Relaxed structures: Zn2P2O7

In Zn2P2O7, every P atom was replaced by N, V or As. Each began in the structure of Zn2P2O7, and the atoms and the lattice relaxed within its symmetry.

Zn2P2O7 (C2/m), unstable to distortion according to a learned potential, relaxed in PBE (VASP):
{"group": "C2/m", "cell": {"a": 6.675, "b": 8.39, "c": 4.568, "beta": 105.23}, "sites": [["O", "2a", 0, 0, 0], ["O", "4i", 0.1192, 0.5, 0.7873], ["O", "8j", 0.2201, 0.1521, 0.7231], ["P", "4i", 0.2134, 0, 0.9069], ["Zn", "4h", 0, 0.3097, 0.5]]}

Zn2V2O7 (C2/m), unstable to distortion according to a learned potential, relaxed in PBE (VASP):
{"group": "C2/m", "cell": {"a": 7.057, "b": 8.467, "c": 5.082, "beta": 109.0}, "sites": [["O", "2a", 0, 0, 0], ["O", "4i", 0.0839, 0.5, 0.7767], ["O", "8j", 0.2122, 0.1651, 0.7117], ["V", "4i", 0.2193, 0, 0.9048], ["Zn", "4h", 0, 0.3162, 0.5]]}

Zn2As2O7 (C2/m), unstable to distortion according to a learned potential, relaxed in PBE (VASP):
{"group": "C2/m", "cell": {"a": 6.776, "b": 8.612, "c": 4.875, "beta": 104.81}, "sites": [["As", "4i", 0.2305, 0, 0.9022], ["O", "2a", 0, 0, 0], ["O", "4i", 0.0935, 0.5, 0.7733], ["O", "8j", 0.2312, 0.1661, 0.7109], ["Zn", "4h", 0, 0.3078, 0.5]]}

Zn2V2O7 (C2/m), held on the lattice of Zn2P2O7, relaxed in PBE (VASP):
{"group": "C2/m", "cell": {"a": 6.675, "b": 8.39, "c": 4.568, "beta": 105.23}, "sites": [["O", "2a", 0, 0, 0], ["O", "4i", 0.0753, 0.5, 0.7665], ["O", "8j", 0.2323, 0.1717, 0.7107], ["V", "4i", 0.2345, 0, 0.9038], ["Zn", "4h", 0, 0.3049, 0.5]]}
